Relaxed structures: SnPtS2Se2

One point defect at a time was put into SnPtS2Se2: Se vacancy; Pt-on-Se antisite. The perfect cell has 24 atoms. Its lattice was held, and the atoms relaxed.

SnPtS2Se2 (P2/m), relaxed in r2SCAN+D3(BJ) (VASP):
{"group": "P2/m", "cell": {"a": 5.747, "b": 3.699, "c": 6.362, "beta": 91.11}, "sites": [["Pt", "1f", 0, 0.5, 0.5], ["S", "2n", 0.2354, 0.5, 0.1932], ["Se", "2m", 0.2481, 0, 0.6519], ["Sn", "1a", 0, 0, 0]]}

SnPtS2Se2 (P2/m), relaxed in rev-vdW-DF2 (VASP):
{"group": "P2/m", "cell": {"a": 5.575, "b": 3.745, "c": 6.431, "beta": 90.98}, "sites": [["Pt", "1f", 0, 0.5, 0.5], ["S", "2n", 0.2444, 0.5, 0.1945], ["Se", "2m", 0.2569, 0, 0.6502], ["Sn", "1a", 0, 0, 0]]}

A neutral Se vacancy in SnPtS2Se2 (P2/m), 24-atom cell, relaxed in r2SCAN+D3(BJ) (VASP):
23
Lattice="-5.685 0 6.3068 5.8095 0 6.4169 -5.7472 7.3989 -0.055" pbc="T T T"
S -1.328 1.797 1.198
Se -4.28 3.742 2.12
Se 1.552 0 2.356
Pt -5.706 5.531 3.131
Pt 0.041 1.868 3.186
Se -1.37 0 4.134
Se -1.402 3.727 4.112
S -4.422 1.786 5.064
S 1.401 1.881 5.144
S -4.346 5.518 5.089
Sn -5.73 3.696 6.295
Sn 0.018 3.703 6.35
Sn 0.065 0 6.358
Sn -5.496 0 6.455
S -7.033 5.57 7.549
S -1.285 1.829 7.604
S -1.266 5.601 7.56
Se -4.217 3.657 8.482
Se 1.459 0 8.609
Pt -5.653 5.575 9.45
Pt 0.094 1.824 9.505
Se -1.34 3.672 10.474
S -4.36 5.613 11.426

A neutral Se vacancy in SnPtS2Se2 (P2/m), 24-atom cell, relaxed in rev-vdW-DF2 (VASP):
23
Lattice="-5.5216 0 6.3813 5.6287 0 6.4801 -5.5751 7.4904 -0.0494" pbc="T T T"
S -1.337 1.827 1.224
Se -4.1 3.781 2.163
Se 1.56 0 2.396
Pt 0.039 1.89 3.217
Pt -5.536 5.6 3.168
Se -1.417 3.769 4.15
Se -1.384 0 4.155
S -4.25 1.807 5.108
S -4.173 5.595 5.141
S 1.402 1.895 5.19
Sn 0.046 0 6.423
Sn -5.558 3.742 6.366
Sn 0.017 3.749 6.416
Sn -5.339 0 6.53
S -1.316 1.858 7.702
S -6.891 5.633 7.652
S -1.284 5.663 7.654
Se -4.047 3.709 8.593
Se 1.436 0 8.713
Pt 0.071 1.853 9.608
Pt -5.504 5.638 9.558
Se -1.363 3.721 10.58
S -4.196 5.683 11.539

A neutral Pt-on-Se antisite in SnPtS2Se2 (P2/m), 24-atom cell, relaxed in r2SCAN+D3(BJ) (VASP):
24
Lattice="-5.685 0 6.3068 5.8095 0 6.4169 -5.7472 7.3989 -0.055" pbc="T T T"
S -1.316 1.864 1.246
Se 1.491 0 2.201
Se -4.277 3.665 2.19
Pt -5.654 5.55 3.124
Pt 0.093 1.849 3.179
Se -1.32 0 4.125
Se -1.364 3.686 4.158
S -4.382 1.804 5.1
S 1.496 1.816 5.127
S -4.252 5.583 5.072
Sn 5.61 0 6.25
Sn -5.646 3.69 6.314
Sn 0.105 0 6.363
Sn 0.101 3.709 6.369
S -7.011 5.56 7.528
S -1.264 1.838 7.583
S -1.253 5.535 7.608
Se 1.46 0 8.646
Se -4.215 3.734 8.552
Pt -5.691 5.563 9.498
Pt 0.056 1.836 9.553
Pt -1.63 0 10.48
Se -1.302 3.713 10.52
S -4.32 5.595 11.461

A neutral Pt-on-Se antisite in SnPtS2Se2 (P2/m), 24-atom cell, relaxed in rev-vdW-DF2 (VASP):
24
Lattice="-5.5216 0 6.3813 5.6287 0 6.4801 -5.5751 7.4904 -0.0494" pbc="T T T"
S -1.27 1.867 1.31
Se -4.074 3.674 2.248
Se 1.665 0 2.293
Pt 0.182 1.859 3.23
Pt -5.394 5.631 3.18
Se -1.253 0 4.14
Pt 3.578 0 4.197
Se -1.36 3.675 4.203
S -4.279 1.772 5.137
S -3.958 5.718 5.103
S 1.618 1.772 5.153
Sn 5.223 0 6.187
Sn 0.121 0 6.431
Sn -5.464 3.703 6.407
Sn 0.111 3.788 6.457
S -1.296 1.885 7.632
S -6.871 5.605 7.583
S -1.216 5.623 7.74
Se -4.021 3.816 8.678
Se 1.366 0 8.794
Pt -5.624 5.63 9.604
Pt -0.049 1.86 9.653
Se -1.306 3.815 10.633
S -4.225 5.719 11.568
